Hexagonal Nd3Fe3Sb7 from first principles

The starting structure is Materials Project mp-1209931.

Method
VASP relaxed the atoms and the lattice in PBE, with PBE PAW potentials (Fe_pv, Sb, Nd_3), a 520 eV cutoff, Gaussian smearing of 0.1 eV and 2×2×6 k-points along the computed cell's own vectors. The spins are collinear and spin–orbit coupling is left out, so no moment has an orbital part. An atom's moment is the part within a sphere round it, so the atoms' moments needn't add up to the cell's. In a test, such moments on V to Ni lay typically 0.2 to 0.4 μB from measured ordered moments. In a test, a search of spin orders like the one below ended with antiparallel spins for three in four known antiferromagnets, and with parallel ones for seven in eight ferromagnets.

Computing times, on virtual CPUs of a shared Intel Xeon server
Method | k-points | Work | Runs | Total CPU time
PBE (VASP) | 2×2×6 | 1 cell of 26 atoms, relaxed | 5 | 6.1 h
A total includes any relaxation, mostly from another method's geometry, and further runs for band edges, spin states, other properties or references, whose cells and meshes can differ.

The 4f electrons of Nd are frozen in the core, as in Nd³⁺, so no computed moment includes theirs. By Hund's rules the free ion has 3.27 μB, from spin and orbit together, and a crystal's field can lower that. The PBE formation energy is against the pure elements, each relaxed by the same method, and has no fitted corrections. In a test on known compounds, such values lay typically 0.05 eV per atom from measured enthalpies, and over 0.18 in one case of ten. It doesn't show whether the crystal is stable against other compounds.

Results
Net spin moment of the 26-atom cell, without the 4f electrons of Nd: PBE gives 12.89 μB
Formation energy: PBE gives −0.555 eV/atom
Volume: PBE gives 24.78 Å³ per atom

In PBE the state given has parallel spins, and no gap or one of under 0.1 eV. Its spins started with sizes of 3 μB on Fe. The crystal was first relaxed from a start with parallel spins, and two other patterns of signs were then tried at that geometry. The first state is the one given. The nearest other had antiparallel spins that don't cancel, with a net moment of 8.53 μB for this cell, and lay 63 meV per atom of Fe above it. An order that wasn't tried may lie lower. The relaxation kept the symmetry of the atoms and their starting spins. Any distortions of under 0.02 Å were then averaged out.

Structure
The crystal is hexagonal, P63/m (No. 176), with a = 13.298 Å, c = 4.208 Å. These and the sites are of the conventional cell, and the computed one has 26 atoms.

Element | Site | Position | Spin moment in PBE, without the 4f electrons of Nd (μB)
Fe | 6h | 0.1252, 0.0511, 1/4 | 2.25
Sb | 2c | 1/3, 2/3, 1/4 | −0.01
Sb | 6h | 0.4343, 0.0234, 1/4 | 0.00
Sb | 6h | 0.1873, 0.2711, 1/4 | −0.08
Nd | 6h | 0.4609, 0.2780, 1/4 | 0.01

Experiment
The measured lattice constant a is 13.18 Å at 293 K (Pabst et al., 2022), while PBE gives 13.298 Å. The measured lattice constant c is 4.1843 Å at 293 K (Pabst et al., 2022), while PBE gives 4.208 Å. The measured ordered moment of Nd is 2.1 μB at 7 K (Pabst et al., 2022; it includes the orbital moment).